Crystal record: NaMnHg2F7 (Imma)

The starting structure is that of NaCdZn2F7 (Imma), with Cd replaced by Mn, and Zn replaced by Hg.

Method
VASP relaxed the atoms and the lattice in PBE+U, with PBE PAW potentials (F, Na_pv, Mn_pv, Hg), a 520 eV cutoff, Gaussian smearing of 0.05 eV, U = 3.9 eV on Mn d and 4×4×4 k-points along the computed cell's own vectors. r2SCAN was run once at that geometry, with no U, from the same starting spins. The spins are collinear and spin–orbit coupling is left out, so no moment has an orbital part. An atom's moment is the part within a sphere round it, so the atoms' moments needn't add up to the cell's. In a test, such moments on V to Ni lay typically 0.2 to 0.4 μB from measured ordered moments. In a test, a search of spin orders like the one below ended with antiparallel spins for three in four known antiferromagnets, and with parallel ones for seven in eight ferromagnets.

Computing times, on virtual CPUs of a shared Intel Xeon server
Method | k-points | Work | Runs | Total CPU time
PBE+U (VASP) | 4×4×4 | 1 cell of 22 atoms, relaxed | 5 | 4 h
r2SCAN (VASP) | 4×4×4 | 1 cell of 22 atoms, fixed geometry | 1 | 2.2 h
A total includes any relaxation, mostly from another method's geometry, and further runs for band edges, spin states, other properties or references, whose cells and meshes can differ.

A machine-learned potential finds that the relaxed structure, once disturbed, distorts and gains about 29 meV per atom or more. The PBE+U formation energy is against the pure elements, each relaxed by the same method but with no U on Mn. It includes the fitted corrections of Wang et al. (2021) that the Materials Project uses: −0.462 eV for each F and −1.668 eV for each Mn. In a test on known compounds, such values lay typically 0.05 eV per atom from measured enthalpies, and over 0.18 in one case of ten. It doesn't show whether the crystal is stable against other compounds.

Results
Net spin moment of the 22-atom cell: PBE+U gives 0.00 μB, r2SCAN gives 0.00 μB
Formation energy: PBE+U gives −2.218 eV/atom
Volume: PBE+U gives 15.28 Å³ per atom

In PBE+U the state given has antiparallel spins that cancel, and a gap at the computed k-points. Its spins started with sizes of 5 μB on Mn. The crystal was first relaxed from a start with parallel spins, and one other pattern of signs was then tried at that geometry. That lay 4 meV per atom of Mn below the first state, so it was relaxed in its turn and is the one given. The first had parallel spins, with a net moment of 10.00 μB for this cell. So small a difference leaves the true order open. The relaxation kept the symmetry of the atoms and their starting spins. Any distortions of under 0.02 Å were then averaged out.

Structure
The crystal is orthorhombic (Imma). Its 22-atom cell in JSON:
{"lattice_angstrom": [[-3.8973, 3.8516, 5.5992], [3.8973, -3.8516, 5.5992], [3.8973, 3.8516, -5.5992]], "species": ["F", "F", "F", "F", "F", "F", "F", "F", "F", "F", "F", "F", "F", "F", "Na", "Na", "Mn", "Mn", "Hg", "Hg", "Hg", "Hg"], "fractional": [[0.8666, 0.6333, 0.7364], [0.3969, 0.1301, 0.7636], [0.8608, 0.6108, 0.25], [0.3965, 0.1465, 0.25], [0.8666, 0.1301, 0.2333], [0.3969, 0.6333, 0.2667], [0.1334, 0.3667, 0.2636], [0.6031, 0.8699, 0.2364], [0.1392, 0.3892, 0.75], [0.6035, 0.8535, 0.75], [0.1334, 0.8699, 0.7667], [0.6031, 0.3667, 0.7333], [0.1612, 0.9112, 0.25], [0.8388, 0.0888, 0.75], [0.0, 0.0, 0.5], [0.0, 0.5, 0.0], [0.0, 0.0, 0.0], [0.5, 0.0, 0.5], [0.5, 0.5, 0.5], [0.5, 0.0, 0.0], [0.5, 0.5, 0.0], [0.0, 0.5, 0.5]]}

Spin moments in μB, in the same order of atoms:
PBE+U: 0.01 −0.01 0.00 0.00 0.01 −0.01 0.01 −0.01 0.00 0.00 0.01 −0.01 0.00 0.00 0.00 0.00 4.69 −4.69 0.00 0.00 0.00 0.00
r2SCAN: 0.01 −0.01 0.00 0.00 0.01 −0.01 0.01 −0.01 0.00 0.00 0.01 −0.01 0.00 0.00 0.00 0.00 4.64 −4.64 0.00 0.00 0.00 0.00